Relaxed structures: YAgSi

Films of YAgSi were cut with (001), (010) or (100) faces. Each has the bulk's composition, and bare surfaces. Indices refer to the conventional cell of the ordered crystal (Pnma). The in-plane lattice was held at the bulk's, and all atoms relaxed.

YAgSi (Pnma), relaxed in PBEsol (GPAW):
{"group": "Pnma", "cell": {"a": 7.024, "b": 4.164, "c": 7.933}, "sites": [["Ag", "4c", 0.1474, 0.25, 0.4395], ["Si", "4c", 0.2401, 0.75, 0.6203], ["Y", "4c", 0.0215, 0.25, 0.8147]]}

The (001) surface of YAgSi (Pnma), 11.9 Å film, relaxed in r2SCAN (VASP):
18
Lattice="7.1341 0 0 0 4.2099 0 0 0 23.8792" pbc="T T F"
Y 3.544 3.157 6.524
Si 5.366 1.052 6.983
Ag 0.834 1.052 7.519
Ag 6.069 3.157 8.39
Si 1.705 3.157 8.844
Y 3.72 1.052 9.433
Y 0.134 1.052 10.454
Si 5.279 3.157 11.006
Ag 2.499 3.157 11.424
Ag 4.635 1.052 12.455
Si 1.855 1.052 12.874
Y 7 3.157 13.425
Y 3.414 3.157 14.446
Si 5.429 1.052 15.036
Ag 1.066 1.052 15.489
Ag 6.3 3.157 16.361
Si 1.768 3.157 16.896
Y 3.59 1.052 17.355

The (001) surface of YAgSi (Pnma), 11.9 Å film, relaxed in PBEsol (GPAW):
18
Lattice="7.0241 0 0 0 4.1642 0 0 0 23.8792" pbc="T T F"
Y 3.454 3.123 6.576
Si 5.332 1.041 7.009
Ag 0.869 1.041 7.556
Ag 5.973 3.123 8.42
Si 1.657 3.123 8.902
Y 3.662 1.041 9.432
Y 0.127 1.041 10.485
Si 5.179 3.123 10.997
Ag 2.469 3.123 11.438
Ag 4.555 1.041 12.442
Si 1.845 1.041 12.882
Y 6.897 3.123 13.394
Y 3.362 3.123 14.447
Si 5.367 1.041 14.977
Ag 1.051 1.041 15.459
Ag 6.155 3.123 16.323
Si 1.692 3.123 16.871
Y 3.571 1.041 17.304

The (010) surface of YAgSi (Pnma), 8.3 Å film, relaxed in r2SCAN (VASP):
24
Lattice="8.0116 0 0 0 7.1341 0 0 0 19.2481" pbc="T T F"
Ag 3.041 1.068 6.258
Ag 0.965 4.635 6.258
Si 0.483 2.034 6.395
Si 3.522 5.601 6.395
Y 6.208 0.079 6.587
Y 5.809 3.646 6.587
Y 2.448 3.472 8.428
Y 1.558 7.039 8.428
Si 4.834 1.712 8.466
Si 7.183 5.28 8.466
Ag 7.449 2.354 8.761
Ag 4.569 5.921 8.761
Ag 3.443 1.213 10.487
Ag 0.563 4.78 10.487
Y 6.454 0.095 10.82
Si 0.828 1.855 10.782
Y 5.564 3.662 10.82
Si 3.178 5.422 10.782
Y 2.202 3.488 12.661
Y 1.804 7.055 12.661
Si 4.489 1.533 12.854
Si 7.528 5.1 12.854
Ag 7.047 2.499 12.99
Ag 4.971 6.066 12.99

The (010) surface of YAgSi (Pnma), 8.3 Å film, relaxed in PBEsol (GPAW):
24
Lattice="7.933 0 0 0 7.0241 0 0 0 19.2481" pbc="T T F"
Ag 3.125 1.1 6.378
Si 0.531 2.001 6.426
Ag 0.842 4.612 6.378
Si 3.436 5.513 6.426
Y 6.201 0.061 6.581
Y 5.699 3.573 6.581
Si 4.805 1.636 8.484
Y 2.447 3.429 8.452
Si 7.095 5.148 8.484
Y 1.519 6.941 8.452
Ag 7.369 2.339 8.746
Ag 4.531 5.852 8.746
Ag 3.402 1.173 10.502
Ag 0.564 4.685 10.502
Y 6.414 0.083 10.796
Si 0.838 1.876 10.764
Y 5.485 3.595 10.796
Si 3.128 5.388 10.764
Y 2.234 3.451 12.667
Y 1.732 6.963 12.667
Si 4.497 1.511 12.822
Si 7.402 5.023 12.822
Ag 7.091 2.412 12.87
Ag 4.808 5.924 12.87

The (100) surface of YAgSi (Pnma), 14.1 Å film, relaxed in r2SCAN (VASP):
24
Lattice="4.2099 0 0 0 8.0116 0 0 0 26.7554" pbc="T T F"
Y 1.052 5.492 6.617
Ag 1.052 0.557 7.569
Si 3.157 6.995 7.797
Si 1.052 3.121 8.075
Ag 3.157 4.491 8.789
Y 3.157 1.55 9.582
Y 1.052 6.488 9.997
Ag 1.052 3.517 10.892
Si 1.052 0.949 11.597
Si 3.157 4.976 11.563
Ag 3.157 7.531 12.313
Y 3.157 2.505 13.195
Y 1.052 5.507 13.561
Ag 1.052 0.481 14.442
Si 1.052 3.035 15.192
Si 3.157 7.063 15.158
Ag 3.157 4.495 15.864
Y 3.157 1.524 16.758
Y 1.052 6.462 17.174
Ag 1.052 3.521 17.967
Si 3.157 4.891 18.681
Si 1.052 1.016 18.958
Ag 3.157 7.454 19.187
Y 3.157 2.52 20.139

The (100) surface of YAgSi (Pnma), 14.1 Å film, relaxed in PBEsol (GPAW):
24
Lattice="4.1642 0 0 0 7.933 0 0 0 26.7554" pbc="T T F"
Y 1.041 5.454 6.696
Ag 1.041 0.551 7.662
Si 3.123 6.937 7.886
Si 1.041 3.09 8.171
Ag 3.123 4.455 8.853
Y 3.123 1.52 9.66
Y 1.041 6.443 10.04
Ag 1.041 3.488 10.925
Si 3.123 4.925 11.574
Si 1.041 0.948 11.654
Ag 3.123 7.455 12.333
Y 3.123 2.492 13.208
Y 1.041 5.441 13.547
Ag 1.041 0.478 14.422
Si 3.123 6.985 15.101
Si 1.041 3.008 15.181
Ag 3.123 4.445 15.83
Y 3.123 1.49 16.716
Y 1.041 6.413 17.095
Ag 1.041 3.478 17.903
Si 3.123 4.843 18.584
Si 1.041 0.996 18.87
Ag 3.123 7.382 19.093
Y 3.123 2.479 20.06
